Cubic ZnSiO3 from first principles

ZnSiO3 was modelled from CaSiO3 (Pm-3m) by replacing Ca by Zn.

Method
Structure relaxed by HSE06 in our DFT code. Also run on that structure: RPA@r2SCAN (VASP). Relaxed separately: r2SCAN (our DFT code) and the machine-learned potential MACE-MPA-0.

Computing times, on virtual CPUs of a shared AMD EPYC server
Method | k-points | One run
HSE06 (our DFT code) | 10×10×10 | 16 s on 4 CPUs
HSE06 (VASP) | 5×5×5 | not given
r2SCAN (our DFT code) | 10×10×10 | 14 s on 1 CPU
MS-PBEl (VASP) | 10×10×10 | not given
SCAN (VASP) | 10×10×10 | not given
RPA@r2SCAN (VASP) | n/a | not given
MACE-MPA-0 | n/a | under 1 s on 1 CPU
One run is the wall time to compute the 5-atom cell from scratch, at fixed geometry with those k-points, plus any analysis of its bands, orbitals and charges, which differs between methods. Semilocal runs correct the energies, forces and stresses of HSE06 (VASP) for a coarse k-mesh, and a single run's time leaves them out. The RPA's time for a cell covers about twenty starts of its program, on the primitive cell and several k-meshes, which count as one run.

A machine-learned potential finds that this structure, once disturbed, distorts and gains at least 298 meV per atom. The RPA's numerical error is about 5 meV per atom in a crystal with a clear gap and 15 in one without, or at times three times that, so it doesn't resolve smaller differences.

Structure
The crystal is cubic, Pm-3m (No. 221), with a = 3.496 Å. Its sites are O 3c (0, 1/2, 1/2); Si 1b (1/2, 1/2, 1/2); Zn 1a (0, 0, 0).

Stability
At 0 K, PBEsol in our DFT code finds it unstable, with imaginary vibration at the zone centre (down to 243i cm⁻¹).

Properties
Property | Method and value
Band gap (eV) | HSE06 gives 1.51, r2SCAN gives 0.46
Formation energy (eV/atom) | HSE06 gives −1.826, r2SCAN gives −1.937, RPA@r2SCAN gives −2.006, MACE-MPA-0 gives −1.901
Volume per atom (Å³) | HSE06 gives 8.54, r2SCAN gives 8.57, MACE-MPA-0 gives 8.83
Bulk modulus (GPa) | MACE-MPA-0 gives 218
Shear modulus (GPa) | MACE-MPA-0 gives 116
Debye temperature from elasticity (K) | MACE-MPA-0 gives 750

In HSE06 the gap is indirect; the conduction edge is mainly Zn s. All-electron PBEsol in the program Elk disagrees on the band gap, giving 0.00 eV. Local-orbital PBEsol in the program CP2K disagrees on the band gap, giving 0.00 eV.